Relaxed structures: Hg3Al

In Hg3Al, every Hg atom was replaced by Li, Ti, Ag or In. Each began in the structure of Hg3Al, and the atoms and the lattice relaxed within its symmetry.

Hg3Al (I4/mmm), unstable to distortion according to a learned potential, relaxed in PBEsol (GPAW):
{"group": "I4/mmm", "cell": {"a": 4.228, "c": 9.78}, "sites": [["Al", "2a", 0, 0, 0], ["Hg", "2b", 0, 0, 0.5], ["Hg", "4d", 0, 0.5, 0.25]]}

Li3Al (I4/mmm), unstable to distortion according to a learned potential, relaxed in PBEsol (GPAW):
{"group": "I4/mmm", "cell": {"a": 4.017, "c": 8.371}, "sites": [["Al", "2a", 0, 0, 0], ["Li", "2b", 0, 0, 0.5], ["Li", "4d", 0, 0.5, 0.25]]}

Ti3Al (I4/mmm), relaxed in PBEsol (GPAW):
{"group": "I4/mmm", "cell": {"a": 3.931, "c": 8.371}, "sites": [["Al", "2a", 0, 0, 0], ["Ti", "2b", 0, 0, 0.5], ["Ti", "4d", 0, 0.5, 0.25]]}

Ag3Al (I4/mmm), relaxed in PBEsol (GPAW):
{"group": "I4/mmm", "cell": {"a": 3.976, "c": 8.202}, "sites": [["Ag", "2b", 0, 0, 0.5], ["Ag", "4d", 0, 0.5, 0.25], ["Al", "2a", 0, 0, 0]]}

In3Al (I4/mmm), unstable to distortion according to a learned potential, relaxed in PBEsol (GPAW) (doubtful):
{"group": "I4/mmm", "cell": {"a": 4.736, "c": 8.303}, "sites": [["Al", "2a", 0, 0, 0], ["In", "2b", 0, 0, 0.5], ["In", "4d", 0, 0.5, 0.25]]}

Ag3Al (I4/mmm), held on the lattice of Hg3Al, relaxed in PBEsol (GPAW):
{"group": "I4/mmm", "cell": {"a": 4.228, "c": 9.783}, "sites": [["Ag", "2b", 0, 0, 0.5], ["Ag", "4d", 0, 0.5, 0.25], ["Al", "2a", 0, 0, 0]]}
